Relaxed structures: Pb7SSe4Te2

A uniaxial stress strained Pb7SSe4Te2 along [11-20]. Positive strain is tensile. Indices refer to the conventional cell of the ordered crystal (R-3m). The atoms and the rest of the lattice relaxed, so that the only stress is the imposed one.

Pb7SSe4Te2 (R-3m), relaxed in PBEsol (VASP):
{"group": "R-3m", "cell": {"a": 4.363, "c": 74.763}, "sites": [["Pb", "3a", 0, 0, 0], ["Pb", "6c", 0, 0, 0.1453], ["Pb", "6c", 0, 0, 0.287], ["Pb", "6c", 0, 0, 0.4322], ["S", "3b", 0, 0, 0.5], ["Se", "6c", 0, 0, 0.2114], ["Se", "6c", 0, 0, 0.3565], ["Te", "6c", 0, 0, 0.0726]]}

Pb7SSe4Te2 (R-3m), -0.8% uniaxial strain along [11-20], relaxed in r2SCAN (VASP):
{"group": "C2/m", "cell": {"a": 7.671, "b": 4.385, "c": 25.461, "beta": 96.0}, "sites": [["Pb", "2a", 0, 0, 0], ["Pb", "4i", 0.0687, 0.5, 0.7037], ["Pb", "4i", 0.1444, 0, 0.4354], ["Pb", "4i", 0.2131, 0.5, 0.139], ["S", "2d", 0, 0.5, 0.5], ["Se", "4i", 0.1434, 0.5, 0.9304], ["Se", "4i", 0.2118, 0, 0.6345], ["Te", "4i", 0.0723, 0, 0.2176]]}

Pb7SSe4Te2 (R-3m), -0.8% uniaxial strain along [11-20], relaxed in PBEsol (VASP):
{"group": "C2/m", "cell": {"a": 7.571, "b": 4.328, "c": 25.144, "beta": 96.02}, "sites": [["Pb", "2a", 0, 0, 0], ["Pb", "4i", 0.0683, 0.5, 0.7035], ["Pb", "4i", 0.1447, 0, 0.4357], ["Pb", "4i", 0.213, 0.5, 0.1389], ["S", "2d", 0, 0.5, 0.5], ["Se", "4i", 0.1434, 0.5, 0.9303], ["Se", "4i", 0.2117, 0, 0.6343], ["Te", "4i", 0.0724, 0, 0.2176]]}

Pb7SSe4Te2 (R-3m), +0.8% uniaxial strain along [11-20], relaxed in r2SCAN (VASP):
{"group": "C2/m", "cell": {"a": 7.642, "b": 4.456, "c": 25.278, "beta": 95.55}, "sites": [["Pb", "2a", 0, 0, 0], ["Pb", "4i", 0.0671, 0.5, 0.7036], ["Pb", "4i", 0.146, 0, 0.4355], ["Pb", "4i", 0.2129, 0.5, 0.1389], ["S", "2d", 0, 0.5, 0.5], ["Se", "4i", 0.1435, 0.5, 0.9304], ["Se", "4i", 0.2111, 0, 0.6344], ["Te", "4i", 0.0727, 0, 0.2176]]}

Pb7SSe4Te2 (R-3m), +0.8% uniaxial strain along [11-20], relaxed in PBEsol (VASP):
{"group": "C2/m", "cell": {"a": 7.543, "b": 4.398, "c": 24.954, "beta": 95.53}, "sites": [["Pb", "2a", 0, 0, 0], ["Pb", "4i", 0.0673, 0.5, 0.7034], ["Pb", "4i", 0.1458, 0, 0.4358], ["Pb", "4i", 0.2128, 0.5, 0.1389], ["S", "2d", 0, 0.5, 0.5], ["Se", "4i", 0.1435, 0.5, 0.9304], ["Se", "4i", 0.2112, 0, 0.6343], ["Te", "4i", 0.0727, 0, 0.2177]]}

Pb7SSe4Te2 (R-3m), +1.6% uniaxial strain along [11-20], relaxed in r2SCAN (VASP):
{"group": "C2/m", "cell": {"a": 7.628, "b": 4.491, "c": 25.189, "beta": 95.34}, "sites": [["Pb", "2a", 0, 0, 0], ["Pb", "4i", 0.0663, 0.5, 0.7036], ["Pb", "4i", 0.1468, 0, 0.4355], ["Pb", "4i", 0.2127, 0.5, 0.1389], ["S", "2d", 0, 0.5, 0.5], ["Se", "4i", 0.1435, 0.5, 0.9304], ["Se", "4i", 0.2108, 0, 0.6344], ["Te", "4i", 0.0729, 0, 0.2176]]}

Pb7SSe4Te2 (R-3m), +1.6% uniaxial strain along [11-20], relaxed in PBEsol (VASP):
{"group": "C2/m", "cell": {"a": 7.529, "b": 4.433, "c": 24.861, "beta": 95.3}, "sites": [["Pb", "2a", 0, 0, 0], ["Pb", "4i", 0.0667, 0.5, 0.7033], ["Pb", "4i", 0.1464, 0, 0.4358], ["Pb", "4i", 0.2127, 0.5, 0.1389], ["S", "2d", 0, 0.5, 0.5], ["Se", "4i", 0.1435, 0.5, 0.9304], ["Se", "4i", 0.2109, 0, 0.6342], ["Te", "4i", 0.0728, 0, 0.2177]]}

Pb7SSe4Te2 (R-3m), +1.6% uniaxial strain along [11-20], other dimensions held, relaxed in r2SCAN (VASP):
{"group": "C2/m", "cell": {"a": 7.656, "b": 4.491, "c": 25.369, "beta": 95.77}, "sites": [["Pb", "2a", 0, 0, 0], ["Pb", "4i", 0.0666, 0.5, 0.7036], ["Pb", "4i", 0.1465, 0, 0.4355], ["Pb", "4i", 0.2125, 0.5, 0.139], ["S", "2d", 0, 0.5, 0.5], ["Se", "4i", 0.1436, 0.5, 0.9303], ["Se", "4i", 0.2109, 0, 0.6344], ["Te", "4i", 0.0727, 0, 0.2176]]}

Pb7SSe4Te2 (R-3m), +1.6% uniaxial strain along [11-20], other dimensions held, relaxed in PBEsol (VASP):
{"group": "C2/m", "cell": {"a": 7.557, "b": 4.433, "c": 25.048, "beta": 95.77}, "sites": [["Pb", "2a", 0, 0, 0], ["Pb", "4i", 0.0668, 0.5, 0.7034], ["Pb", "4i", 0.1462, 0, 0.4357], ["Pb", "4i", 0.2126, 0.5, 0.1389], ["S", "2d", 0, 0.5, 0.5], ["Se", "4i", 0.1435, 0.5, 0.9303], ["Se", "4i", 0.2109, 0, 0.6343], ["Te", "4i", 0.0728, 0, 0.2177]]}
